Computed properties of NaBiSn2O6 (R3)

NaBiSn2O6 was modelled from NaBiTi2O6 (R3) by replacing Ti by Sn.

Method
PBEsol: plane-wave DFT (VASP), gave the structure
mBJ: DFT with a model potential (VASP), at the PBEsol geometry
MACE-MPA-0: machine-learned potential, relaxed for itself

Computing times, on virtual CPUs of a shared server
Method | k-points | One run
PBEsol (VASP) | 6×6×6 | 3.8 min on 1 CPU
mBJ (VASP) | 6×6×6 | 5.8 min on 1 CPU
MACE-MPA-0 | n/a | under 1 s on 1 CPU
One run is the wall time to compute the 10-atom cell from scratch, at fixed geometry with those k-points, plus any analysis of its bands, orbitals and charges, which differs between methods.

Spin-orbit coupling is left out of the properties listed below, though the crystal holds Bi.

Properties
Band gap (eV): PBEsol gives 2.01, mBJ gives 2.90
Formation energy (eV/atom): PBEsol gives −1.639, MACE-MPA-0 gives −1.692
Volume per atom (Å³): PBEsol gives 13.02, MACE-MPA-0 gives 13.41
Mean static permittivity: PBEsol gives 18.7
Bulk modulus (GPa): PBEsol gives 126, MACE-MPA-0 gives 109
Harmonic-mean electron mass (m_e): PBEsol gives 1.017, mBJ gives 0.764
Harmonic-mean hole mass (m_e): PBEsol gives 1.70, mBJ gives 2.04
Mean electronic permittivity: PBEsol gives 5.11

In PBEsol the gap is indirect; the valence edge is mainly O p; the conduction edge is mainly Sn s and O p.

Stability
At 0 K, PBEsol finds no imaginary vibration at the zone centre.

Structure
The crystal is trigonal (R3). Its primitive cell in fractional coordinates:
a, b, c = 5.71, 5.71, 5.71 Å; α, β, γ = 59.52°, 59.52°, 59.52°
O 0.1676 0.7414 0.3447
O 0.3447 0.1676 0.7414
O 0.7414 0.3447 0.1676
O 0.2171 0.6718 0.8413
O 0.6718 0.8413 0.2171
O 0.8413 0.2171 0.6718
Na 0.2763 0.2763 0.2763
Sn 0.0111 0.0111 0.0111
Sn 0.5083 0.5083 0.5083
Bi 0.7862 0.7862 0.7862

Na has 6 O at 2.40 to 2.59 Å; Sn has 6 O at 2.04 to 2.12 Å; Bi has 6 O at 2.35 to 2.38 Å.